Relaxed structures: Ba2ScNbO6

Biaxial strain was applied to Ba2ScNbO6 in the (010) plane. Positive strain is tensile. The atoms and the rest of the lattice relaxed, so that the only stress is the imposed one.

Ba2ScNbO6 (Pmm2), relaxed in r2SCAN (VASP):
{"group": "Pmm2", "cell": {"a": 4.108, "b": 8.275, "c": 4.169}, "sites": [["Ba", "2g", 0, 0.2699, 0.9531], ["Nb", "1c", 0.5, 0, 0.4308], ["O", "1a", 0, 0, 0.4668], ["O", "1b", 0, 0.5, 0.4614], ["O", "1c", 0.5, 0, 0.978], ["O", "1d", 0.5, 0.5, 0.9633], ["O", "2h", 0.5, 0.2333, 0.4759], ["Sc", "1d", 0.5, 0.5, 0.4612]]}

Ba2ScNbO6 (Pmm2), -1.2% biaxial strain in the (010) plane, relaxed in PBEsol (GPAW) (doubtful):
{"group": "Pmm2", "cell": {"a": 4.035, "b": 8.289, "c": 4.088}, "sites": [["Ba", "2g", 0, 0.2698, 0.9685], ["Nb", "1c", 0.5, 0, 0.4872], ["O", "1a", 0, 0, 0.453], ["O", "1b", 0, 0.5, 0.4628], ["O", "1c", 0.5, 0, 0.9509], ["O", "1d", 0.5, 0.5, 0.9612], ["O", "2h", 0.5, 0.2338, 0.4527], ["Sc", "1d", 0.5, 0.5, 0.4622]]}

Ba2ScNbO6 (Pmm2), -1.2% biaxial strain in the (010) plane, relaxed in r2SCAN (VASP):
{"group": "Pmm2", "cell": {"a": 4.059, "b": 8.341, "c": 4.119}, "sites": [["Ba", "2g", 0, 0.27, 0.9685], ["Nb", "1c", 0.5, 0, 0.4879], ["O", "1a", 0, 0, 0.4543], ["O", "1b", 0, 0.5, 0.4624], ["O", "1c", 0.5, 0, 0.9501], ["O", "1d", 0.5, 0.5, 0.9607], ["O", "2h", 0.5, 0.2329, 0.4527], ["Sc", "1d", 0.5, 0.5, 0.4616]]}

Ba2ScNbO6 (Pmm2), +1.2% biaxial strain in the (010) plane, relaxed in PBEsol (GPAW) (doubtful):
{"group": "Pmm2", "cell": {"a": 4.133, "b": 8.161, "c": 4.187}, "sites": [["Ba", "2g", 0, 0.2697, 0.9509], ["Nb", "1c", 0.5, 0, 0.4265], ["O", "1a", 0, 0, 0.4624], ["O", "1b", 0, 0.5, 0.4612], ["O", "1c", 0.5, 0, 0.9803], ["O", "1d", 0.5, 0.5, 0.9648], ["O", "2h", 0.5, 0.2344, 0.4805], ["Sc", "1d", 0.5, 0.5, 0.4615]]}

Ba2ScNbO6 (Pmm2), +1.2% biaxial strain in the (010) plane, relaxed in r2SCAN (VASP):
{"group": "Pmm2", "cell": {"a": 4.157, "b": 8.212, "c": 4.219}, "sites": [["Ba", "2g", 0, 0.2699, 0.9506], ["Nb", "1c", 0.5, 0, 0.4263], ["O", "1a", 0, 0, 0.4629], ["O", "1b", 0, 0.5, 0.4616], ["O", "1c", 0.5, 0, 0.9816], ["O", "1d", 0.5, 0.5, 0.9644], ["O", "2h", 0.5, 0.2336, 0.4803], ["Sc", "1d", 0.5, 0.5, 0.4609]]}

Ba2ScNbO6 (Pmm2), +2.4% biaxial strain in the (010) plane, relaxed in PBEsol (GPAW) (doubtful):
{"group": "Pmm2", "cell": {"a": 4.182, "b": 8.1, "c": 4.237}, "sites": [["Ba", "2g", 0, 0.2696, 0.9476], ["Nb", "1c", 0.5, 0, 0.4222], ["O", "1a", 0, 0, 0.4583], ["O", "1b", 0, 0.5, 0.4612], ["O", "1c", 0.5, 0, 0.9842], ["O", "1d", 0.5, 0.5, 0.9662], ["O", "2h", 0.5, 0.2345, 0.4859], ["Sc", "1d", 0.5, 0.5, 0.4604]]}

Ba2ScNbO6 (Pmm2), +2.4% biaxial strain in the (010) plane, relaxed in r2SCAN (VASP):
{"group": "Pmm2", "cell": {"a": 4.206, "b": 8.151, "c": 4.269}, "sites": [["Ba", "2g", 0, 0.2699, 0.9475], ["Nb", "1c", 0.5, 0, 0.4221], ["O", "1a", 0, 0, 0.4591], ["O", "1b", 0, 0.5, 0.4618], ["O", "1c", 0.5, 0, 0.9853], ["O", "1d", 0.5, 0.5, 0.9659], ["O", "2h", 0.5, 0.2339, 0.4851], ["Sc", "1d", 0.5, 0.5, 0.46]]}

Ba2ScNbO6 (Pmm2), +2.4% biaxial strain in the (010) plane, other dimensions held, relaxed in PBEsol (GPAW) (doubtful):
{"group": "Pmm2", "cell": {"a": 4.182, "b": 8.224, "c": 4.237}, "sites": [["Ba", "2g", 0, 0.2701, 0.9478], ["Nb", "1c", 0.5, 0, 0.4235], ["O", "1a", 0, 0, 0.4616], ["O", "1b", 0, 0.5, 0.4617], ["O", "1c", 0.5, 0, 0.9858], ["O", "1d", 0.5, 0.5, 0.9653], ["O", "2h", 0.5, 0.2332, 0.4827], ["Sc", "1d", 0.5, 0.5, 0.4606]]}

Ba2ScNbO6 (Pmm2), +2.4% biaxial strain in the (010) plane, other dimensions held, relaxed in r2SCAN (VASP):
{"group": "Pmm2", "cell": {"a": 4.206, "b": 8.275, "c": 4.269}, "sites": [["Ba", "2g", 0, 0.2701, 0.9478], ["Nb", "1c", 0.5, 0, 0.4234], ["O", "1a", 0, 0, 0.4617], ["O", "1b", 0, 0.5, 0.4624], ["O", "1c", 0.5, 0, 0.9866], ["O", "1d", 0.5, 0.5, 0.9652], ["O", "2h", 0.5, 0.2324, 0.4823], ["Sc", "1d", 0.5, 0.5, 0.4602]]}
